Relaxed structures: TiIr3

In TiIr3, one Ir atom in 24 was replaced by Fe, Ni or Au. All runs used one cell of 32 atoms, in which the atoms and the lattice relaxed.

Fe substituting for Ir in TiIr3 (Pm-3m), 1 in 24, spin-polarized, relaxed in r2SCAN:
{"group": "P4/mmm", "cell": {"a": 7.728, "c": 7.631}, "sites": [["Fe", "1a", 0, 0, 0], ["Ir", "1b", 0, 0, 0.5], ["Ir", "1c", 0.5, 0.5, 0], ["Ir", "1d", 0.5, 0.5, 0.5], ["Ir", "2e", 0, 0.5, 0.5], ["Ir", "2f", 0, 0.5, 0], ["Ir", "8s", 0, 0.2481, 0.2456], ["Ir", "8t", 0.2501, 0.5, 0.2505], ["Ti", "4j", 0.2555, 0.2555, 0], ["Ti", "4k", 0.2485, 0.2485, 0.5]]}

Fe substituting for Ir in TiIr3 (Pm-3m), 1 in 24, spin-polarized, relaxed in PBEsol:
{"group": "P4/mmm", "cell": {"a": 7.666, "c": 7.624}, "sites": [["Fe", "1a", 0, 0, 0], ["Ir", "1b", 0, 0, 0.5], ["Ir", "1c", 0.5, 0.5, 0], ["Ir", "1d", 0.5, 0.5, 0.5], ["Ir", "2e", 0, 0.5, 0.5], ["Ir", "2f", 0, 0.5, 0], ["Ir", "8s", 0, 0.2475, 0.2465], ["Ir", "8t", 0.2499, 0.5, 0.25], ["Ti", "4j", 0.2502, 0.2502, 0], ["Ti", "4k", 0.2494, 0.2494, 0.5]]}

Fe substituting for Ir in TiIr3 (Pm-3m), 1 in 24, spin-polarized, relaxed in HSE06:
{"group": "P4/mmm", "cell": {"a": 7.705, "c": 7.598}, "sites": [["Fe", "1a", 0, 0, 0], ["Ir", "1b", 0, 0, 0.5], ["Ir", "1c", 0.5, 0.5, 0], ["Ir", "1d", 0.5, 0.5, 0.5], ["Ir", "2e", 0, 0.5, 0.5], ["Ir", "2f", 0, 0.5, 0], ["Ir", "8s", 0, 0.2488, 0.2468], ["Ir", "8t", 0.2507, 0.5, 0.2505], ["Ti", "4j", 0.2568, 0.2568, 0], ["Ti", "4k", 0.2486, 0.2486, 0.5]]}

Fe substituting for Ir in TiIr3 (Pm-3m), 1 in 24, spin-polarized, relaxed in HSEsol:
{"group": "P4/mmm", "cell": {"a": 7.655, "c": 7.55}, "sites": [["Fe", "1a", 0, 0, 0], ["Ir", "1b", 0, 0, 0.5], ["Ir", "1c", 0.5, 0.5, 0], ["Ir", "1d", 0.5, 0.5, 0.5], ["Ir", "2e", 0, 0.5, 0.5], ["Ir", "2f", 0, 0.5, 0], ["Ir", "8s", 0, 0.2486, 0.2467], ["Ir", "8t", 0.2506, 0.5, 0.2505], ["Ti", "4j", 0.2565, 0.2565, 0], ["Ti", "4k", 0.2487, 0.2487, 0.5]]}

Ni substituting for Ir in TiIr3 (Pm-3m), 1 in 24, relaxed in r2SCAN:
{"group": "P4/mmm", "cell": {"a": 7.698, "c": 7.659}, "sites": [["Ir", "1b", 0, 0, 0.5], ["Ir", "1c", 0.5, 0.5, 0], ["Ir", "1d", 0.5, 0.5, 0.5], ["Ir", "2e", 0, 0.5, 0.5], ["Ir", "2f", 0, 0.5, 0], ["Ir", "8s", 0, 0.2475, 0.2472], ["Ir", "8t", 0.2501, 0.5, 0.2496], ["Ni", "1a", 0, 0, 0], ["Ti", "4j", 0.25, 0.25, 0], ["Ti", "4k", 0.2493, 0.2493, 0.5]]}

Ni substituting for Ir in TiIr3 (Pm-3m), 1 in 24, relaxed in PBEsol:
{"group": "P4/mmm", "cell": {"a": 7.661, "c": 7.627}, "sites": [["Ir", "1b", 0, 0, 0.5], ["Ir", "1c", 0.5, 0.5, 0], ["Ir", "1d", 0.5, 0.5, 0.5], ["Ir", "2e", 0, 0.5, 0.5], ["Ir", "2f", 0, 0.5, 0], ["Ir", "8s", 0, 0.2475, 0.2475], ["Ir", "8t", 0.2501, 0.5, 0.2496], ["Ni", "1a", 0, 0, 0], ["Ti", "4j", 0.2497, 0.2497, 0], ["Ti", "4k", 0.2493, 0.2493, 0.5]]}

Ni substituting for Ir in TiIr3 (Pm-3m), 1 in 24, relaxed in HSE06:
{"group": "P4/mmm", "cell": {"a": 7.665, "c": 7.627}, "sites": [["Ir", "1b", 0, 0, 0.5], ["Ir", "1c", 0.5, 0.5, 0], ["Ir", "1d", 0.5, 0.5, 0.5], ["Ir", "2e", 0, 0.5, 0.5], ["Ir", "2f", 0, 0.5, 0], ["Ir", "8s", 0, 0.2477, 0.2471], ["Ir", "8t", 0.2503, 0.5, 0.2497], ["Ni", "1a", 0, 0, 0], ["Ti", "4j", 0.2507, 0.2507, 0], ["Ti", "4k", 0.2493, 0.2493, 0.5]]}

Ni substituting for Ir in TiIr3 (Pm-3m), 1 in 24, relaxed in HSEsol:
{"group": "P4/mmm", "cell": {"a": 7.616, "c": 7.58}, "sites": [["Ir", "1b", 0, 0, 0.5], ["Ir", "1c", 0.5, 0.5, 0], ["Ir", "1d", 0.5, 0.5, 0.5], ["Ir", "2e", 0, 0.5, 0.5], ["Ir", "2f", 0, 0.5, 0], ["Ir", "8s", 0, 0.2476, 0.2471], ["Ir", "8t", 0.2503, 0.5, 0.2497], ["Ni", "1a", 0, 0, 0], ["Ti", "4j", 0.2504, 0.2504, 0], ["Ti", "4k", 0.2493, 0.2493, 0.5]]}

Au substituting for Ir in TiIr3 (Pm-3m), 1 in 24, relaxed in r2SCAN:
{"group": "P4/mmm", "cell": {"a": 7.724, "c": 7.7}, "sites": [["Au", "1a", 0, 0, 0], ["Ir", "1b", 0, 0, 0.5], ["Ir", "1c", 0.5, 0.5, 0], ["Ir", "1d", 0.5, 0.5, 0.5], ["Ir", "2e", 0, 0.5, 0.5], ["Ir", "2f", 0, 0.5, 0], ["Ir", "8s", 0, 0.2515, 0.2527], ["Ir", "8t", 0.2504, 0.5, 0.2496], ["Ti", "4j", 0.2552, 0.2552, 0], ["Ti", "4k", 0.2496, 0.2496, 0.5]]}

Au substituting for Ir in TiIr3 (Pm-3m), 1 in 24, relaxed in PBEsol:
{"group": "P4/mmm", "cell": {"a": 7.687, "c": 7.667}, "sites": [["Au", "1a", 0, 0, 0], ["Ir", "1b", 0, 0, 0.5], ["Ir", "1c", 0.5, 0.5, 0], ["Ir", "1d", 0.5, 0.5, 0.5], ["Ir", "2e", 0, 0.5, 0.5], ["Ir", "2f", 0, 0.5, 0], ["Ir", "8s", 0, 0.2514, 0.2527], ["Ir", "8t", 0.2504, 0.5, 0.2496], ["Ti", "4j", 0.2548, 0.2548, 0], ["Ti", "4k", 0.2497, 0.2497, 0.5]]}

Au substituting for Ir in TiIr3 (Pm-3m), 1 in 24, relaxed in HSE06:
{"group": "P4/mmm", "cell": {"a": 7.694, "c": 7.662}, "sites": [["Au", "1a", 0, 0, 0], ["Ir", "1b", 0, 0, 0.5], ["Ir", "1c", 0.5, 0.5, 0], ["Ir", "1d", 0.5, 0.5, 0.5], ["Ir", "2e", 0, 0.5, 0.5], ["Ir", "2f", 0, 0.5, 0], ["Ir", "8s", 0, 0.2514, 0.2523], ["Ir", "8t", 0.2505, 0.5, 0.2497], ["Ti", "4j", 0.2557, 0.2557, 0], ["Ti", "4k", 0.2492, 0.2492, 0.5]]}

Au substituting for Ir in TiIr3 (Pm-3m), 1 in 24, relaxed in HSEsol:
{"group": "P4/mmm", "cell": {"a": 7.645, "c": 7.614}, "sites": [["Au", "1a", 0, 0, 0], ["Ir", "1b", 0, 0, 0.5], ["Ir", "1c", 0.5, 0.5, 0], ["Ir", "1d", 0.5, 0.5, 0.5], ["Ir", "2e", 0, 0.5, 0.5], ["Ir", "2f", 0, 0.5, 0], ["Ir", "8s", 0, 0.2514, 0.2521], ["Ir", "8t", 0.2505, 0.5, 0.2497], ["Ti", "4j", 0.2555, 0.2555, 0], ["Ti", "4k", 0.2493, 0.2493, 0.5]]}
